Computed properties of CaS2 (Immm)

CaS2 was derived from BaS2 (Immm) by replacing Ba by Ca.

Structure relaxed by HSE06 in the program VASP. Also run on that structure: MS2 (GPAW). Relaxed separately: r2SCAN (VASP) and the machine-learned potential MACE-MPA-0.

Computing times, on virtual CPUs of a shared Intel Xeon server
Method | k-points | One run
HSE06 (VASP) | 4×4×4 | not given
r2SCAN (VASP) | 7×7×7 | not given
MS2 (GPAW) | 7×7×7 | 87 s on 2 CPUs
PBE0-1/3 (VASP) | 4×4×4 | not given
MACE-MPA-0 | n/a | under 1 s on 1 CPU
One run is the wall time to compute the 3-atom cell from scratch, at fixed geometry with those k-points, plus any analysis of its bands, orbitals and charges, which differs between methods. Semilocal runs correct the energies, forces and stresses of HSE06 (VASP) for a coarse k-mesh, and a single run's time leaves them out.

A machine-learned potential finds that this structure, once disturbed, distorts and gains at least 28 meV per atom. The formation energy's elemental references include the S8 molecule. The HSE06 k-mesh is coarse, which can put its gap about 0.05 eV off.

The crystal is orthorhombic (Immm). Its primitive cell in extended XYZ format, in Å:
3
Lattice="-2.5463 2.5357 2.7326 2.5463 -2.5357 2.7326 2.5463 2.5357 -2.7326" pbc="T T T"
S 1.501 2.536 0
S 1.046 0 2.733
Ca 0 0 0

Ca has 8 S at 2.93 to 2.95 Å.

At 0 K, HSE06 finds no imaginary vibration at the zone centre, though PBEsol in the program Quantum ESPRESSO finds almost no stiffness against one strain.

Property | Method and value
Band gap (eV) | HSE06 gives 1.28, r2SCAN gives 0.49, MS2 gives 0.85
Formation energy (eV/atom) | HSE06 gives −1.375, r2SCAN gives −1.488, MACE-MPA-0 gives −1.314
Volume per atom (Å³) | HSE06 gives 23.52, r2SCAN gives 23.54, MACE-MPA-0 gives 23.73
Bulk modulus (GPa) | MACE-MPA-0 gives 46
Harmonic-mean electron mass (m_e) | r2SCAN gives 0.338
Harmonic-mean hole mass (m_e) | r2SCAN gives 0.51

In HSE06 the valence edge is mainly S p; the conduction edge is mainly S p and S s. PBE0-1/3 typically makes a semiconductor's gap 1.1 eV too wide. The hybrid PBE0-1/3 in the program VASP disagrees on the band gap, giving 2.58 eV. Local-orbital LDA in the program SIESTA disagrees on the band gap, giving 0.00 eV.